Computed properties of PbAl2TiO6 (P4/mmm)

PbAl2TiO6 was built from BaAl2TiO6 (P4/mmm; itself made from LaAlO3 by substitution) by replacing Ba by Pb.

VASP relaxed the cell in PBEsol, with PBE PAW potentials (O, Al, Ti_sv, Pb_d), a 520 eV cutoff, Gaussian smearing of 0.02 eV. That geometry also served for the hybrid HSE06 (VASP) and SCAN (VASP). A copy was also relaxed with the machine-learned potential MACE-MPA-0.

Computing times, on virtual CPUs of a shared server
Method | k-points | One run
PBEsol (VASP) | 6×6×3 | 2.1 min on 1 CPU
SCAN (VASP) | 6×6×3 | 5.7 min on 1 CPU
HSE06 (VASP) | 4×4×2 | 7 min on 8 CPUs
MACE-MPA-0 | n/a | under 1 s on 1 CPU
One run is the wall time to compute the 10-atom cell from scratch, at fixed geometry with those k-points, plus any analysis of its bands, orbitals and charges, which differs between methods.

A machine-learned potential finds that this structure, once disturbed, distorts and gains at least 253 meV per atom. Spin-orbit coupling is left out of the properties listed below, though the crystal holds Pb.

The crystal is tetragonal (P4/mmm). Its primitive cell in POSCAR format:
PbAl2TiO6
1.0
3.6703 0 0
0 3.6703 0
0 0 7.3837
O Al Ti Pb
6 2 1 1
Direct
0.5 0 0.7884
0 0.5 0.7884
0 0 0
0.5 0 0.2116
0 0.5 0.2116
0 0 0.5
0 0 0.7577
0 0 0.2423
0.5 0.5 0
0.5 0.5 0.5

Al has 6 O at 1.79 to 1.90 Å.

At 0 K, MACE-MPA-0 finds it unstable, with imaginary vibration at the zone centre (down to 334i cm⁻¹).

Property | Method and value
Band gap (eV) | PBEsol gives 0.54, HSE06 gives 1.25, SCAN gives 0.68
Formation energy (eV/atom) | PBEsol gives −2.310, MACE-MPA-0 gives −2.308
Volume per atom (Å³) | PBEsol gives 9.95, MACE-MPA-0 gives 10.39
Bulk modulus (GPa) | MACE-MPA-0 gives 169

In PBEsol the gap is indirect; the valence edge is mainly O p; the conduction edge is mainly Ti d.